Relaxed structures: TiSiC2

Biaxial strain was applied to TiSiC2 in the (0001) plane. Positive strain is tensile. Indices refer to the conventional cell of the ordered crystal (R3m). The atoms and the rest of the lattice relaxed, so that the only stress is the imposed one.

TiSiC2 (R3m), relaxed in optB88-vdW (SIESTA):
{"group": "R3m", "cell": {"a": 3.213, "c": 16.172}, "sites": [["C", "3a", 0, 0, 0.5049], ["C", "3a", 0, 0, 0.9943], ["Si", "3a", 0, 0, 0.875], ["Ti", "3a", 0, 0, 0.3758]]}

TiSiC2 (R3m), -2% biaxial strain in the (0001) plane, relaxed in PBEsol (VASP):
{"group": "R3m", "cell": {"a": 3.106, "c": 16.164}, "sites": [["C", "3a", 0, 0, 0.0074], ["C", "3a", 0, 0, 0.4947], ["Si", "3a", 0, 0, 0.1249], ["Ti", "3a", 0, 0, 0.623]]}

TiSiC2 (R3m), -2% biaxial strain in the (0001) plane, relaxed in r2SCAN (our DFT code):
{"group": "R3m", "cell": {"a": 3.119, "c": 16.183}, "sites": [["C", "3a", 0, 0, 0.5056], ["C", "3a", 0, 0, 0.9926], ["Si", "3a", 0, 0, 0.8752], ["Ti", "3a", 0, 0, 0.3766]]}

TiSiC2 (R3m), -2% biaxial strain in the (0001) plane, relaxed in optB88-vdW (SIESTA):
{"group": "R3m", "cell": {"a": 3.149, "c": 16.338}, "sites": [["C", "3a", 0, 0, 0.5049], ["C", "3a", 0, 0, 0.9932], ["Si", "3a", 0, 0, 0.8751], ["Ti", "3a", 0, 0, 0.3767]]}

TiSiC2 (R3m), -1% biaxial strain in the (0001) plane, relaxed in r2SCAN (our DFT code):
{"group": "R3m", "cell": {"a": 3.151, "c": 16.102}, "sites": [["C", "3a", 0, 0, 0.0069], ["C", "3a", 0, 0, 0.4944], ["Si", "3a", 0, 0, 0.1248], ["Ti", "3a", 0, 0, 0.6239]]}

TiSiC2 (R3m), -1% biaxial strain in the (0001) plane, relaxed in optB88-vdW (SIESTA):
{"group": "R3m", "cell": {"a": 3.181, "c": 16.255}, "sites": [["C", "3a", 0, 0, 0.0062], ["C", "3a", 0, 0, 0.4951], ["Si", "3a", 0, 0, 0.125], ["Ti", "3a", 0, 0, 0.6238]]}

TiSiC2 (R3m), +1% biaxial strain in the (0001) plane, relaxed in r2SCAN (our DFT code):
{"group": "R3m", "cell": {"a": 3.214, "c": 15.938}, "sites": [["C", "3a", 0, 0, 0.0059], ["C", "3a", 0, 0, 0.4944], ["Si", "3a", 0, 0, 0.1249], ["Ti", "3a", 0, 0, 0.6248]]}

TiSiC2 (R3m), +1% biaxial strain in the (0001) plane, relaxed in optB88-vdW (SIESTA):
{"group": "R3m", "cell": {"a": 3.246, "c": 16.087}, "sites": [["C", "3a", 0, 0, 0.0051], ["C", "3a", 0, 0, 0.4951], ["Si", "3a", 0, 0, 0.1251], ["Ti", "3a", 0, 0, 0.6247]]}

TiSiC2 (R3m), +2% biaxial strain in the (0001) plane, relaxed in optB88-vdW (SIESTA):
{"group": "R3m", "cell": {"a": 3.278, "c": 16.002}, "sites": [["C", "3a", 0, 0, 0.0045], ["C", "3a", 0, 0, 0.4952], ["Si", "3a", 0, 0, 0.1251], ["Ti", "3a", 0, 0, 0.6252]]}

TiSiC2 (R3m), +2% biaxial strain in the (0001) plane, other dimensions held, relaxed in r2SCAN (our DFT code):
{"group": "R3m", "cell": {"a": 3.246, "c": 16.021}, "sites": [["C", "3a", 0, 0, 0.0056], ["C", "3a", 0, 0, 0.4946], ["Si", "3a", 0, 0, 0.1248], ["Ti", "3a", 0, 0, 0.625]]}

TiSiC2 (R3m), +2% biaxial strain in the (0001) plane, other dimensions held, relaxed in optB88-vdW (SIESTA):
{"group": "R3m", "cell": {"a": 3.278, "c": 16.172}, "sites": [["C", "3a", 0, 0, 0.0048], ["C", "3a", 0, 0, 0.4952], ["Si", "3a", 0, 0, 0.125], ["Ti", "3a", 0, 0, 0.625]]}
